Relaxed structures: CdZnSeTe

Films of CdZnSeTe with (11-20) faces were cut to different thicknesses. Each has the bulk's composition, and bare surfaces. Indices refer to the conventional cell of the ordered crystal (P3m1). The in-plane lattice was held at the bulk's, and all atoms relaxed.

The (11-20) surface of CdZnSeTe (P3m1), 4.3 Å film, relaxed in PBE (VASP):
8
Lattice="7.2549 0 0 0 7.5346 0 0 0 15.175" pbc="T T F"
Te 1.151 3.857 6.044
Se 4.571 6.198 6.619
Zn 3.499 4.089 7.178
Cd 7.091 5.949 7.35
Cd 7.091 2.182 7.825
Zn 3.499 0.321 7.997
Se 4.571 2.43 8.556
Te 1.151 0.089 9.131

The (11-20) surface of CdZnSeTe (P3m1), 6.5 Å film, relaxed in PBE (VASP):
12
Lattice="7.2549 0 0 0 7.5346 0 0 0 17.3499" pbc="T T F"
Te 1.11 3.582 6.151
Se 4.462 6.336 6.549
Cd 7.023 5.898 6.847
Zn 3.48 4.174 7.08
Te 1.104 0.045 8.675
Se 4.531 2.553 8.675
Cd 0.051 2.709 8.675
Zn 3.842 7.454 8.675
Zn 3.48 4.174 10.27
Cd 7.023 5.898 10.503
Se 4.462 6.336 10.801
Te 1.11 3.582 11.199

The (11-20) surface of CdZnSeTe (P3m1), 8.7 Å film, relaxed in PBE (VASP):
16
Lattice="7.2549 0 0 0 7.5346 0 0 0 19.5249" pbc="T T F"
Te 1.121 3.653 5.994
Se 4.457 6.289 6.684
Cd 7.017 5.85 6.996
Zn 3.408 4.146 7.163
Cd 7.227 2.629 8.374
Se 4.507 2.522 8.683
Zn 3.806 7.518 8.714
Te 1.079 0.043 8.762
Te 1.079 3.81 10.763
Zn 3.806 3.75 10.811
Se 4.507 6.29 10.842
Cd 7.227 6.396 11.151
Zn 3.408 0.378 12.362
Cd 7.017 2.082 12.529
Se 4.457 2.522 12.841
Te 1.121 7.421 13.531
